Relaxed structures: SnP3

One point defect at a time was put into SnP3: P vacancy; Sn vacancy. The perfect cell has 32 atoms. Its lattice was held, and the atoms relaxed.

A neutral P vacancy in SnP3 (R-3m), 32-atom cell, relaxed in PBEsol (VASP):
31
Lattice="7.3843 -4.2633 3.4233 7.3843 4.2633 -3.4233 0 8.5266 3.4233" pbc="T T T"
P 5.591 1.054 -0.74
P 9.178 1.054 -0.74
P 7.384 10.871 -0.609
P 1.639 1.005 -0.488
P 13.129 1.005 -0.488
P 3.7 4.482 -0.472
P 11.068 4.482 -0.472
P 5.372 7.309 -0.529
P 9.396 7.309 -0.529
Sn 7.384 3.28 -0.421
P 5.442 5.37 0.549
P 9.327 5.37 0.549
Sn 3.707 2.124 0.724
Sn 11.062 2.124 0.724
Sn 7.384 8.546 0.689
Sn 3.729 6.395 2.647
Sn 11.039 6.395 2.647
Sn 7.384 0.01 2.664
P 5.38 3.126 2.895
P 9.389 3.126 2.895
P 7.384 6.713 2.854
P 5.701 7.75 3.874
P 9.068 7.75 3.874
P 7.384 -2.247 4.045
P 5.386 1.208 4.017
P 9.383 1.208 4.017
P 3.678 4.092 3.989
P 11.091 4.092 3.989
P 1.664 7.557 3.954
P 13.104 7.557 3.954
Sn 7.384 4.357 4.166

A neutral Sn vacancy in SnP3 (R-3m), 32-atom cell, relaxed in PBEsol (VASP):
{"group": "R3m", "cell": {"a": 14.769, "c": 10.27}, "sites": [["P", "9b", 0.0749, 0.1498, 0.945], ["P", "9b", 0.0894, 0.1787, 0.3923], ["P", "9b", 0.1538, 0.0769, 0.0508], ["P", "9b", 0.1812, 0.0906, 0.6122], ["P", "18c", 0.017, 0.2564, 0.2855], ["P", "18c", 0.0912, 0.4114, 0.3854], ["Sn", "3a", 0, 0, 0.7383], ["Sn", "9b", 0.0014, 0.5007, 0.7375], ["Sn", "9b", 0.0034, 0.5017, 0.2548]]}
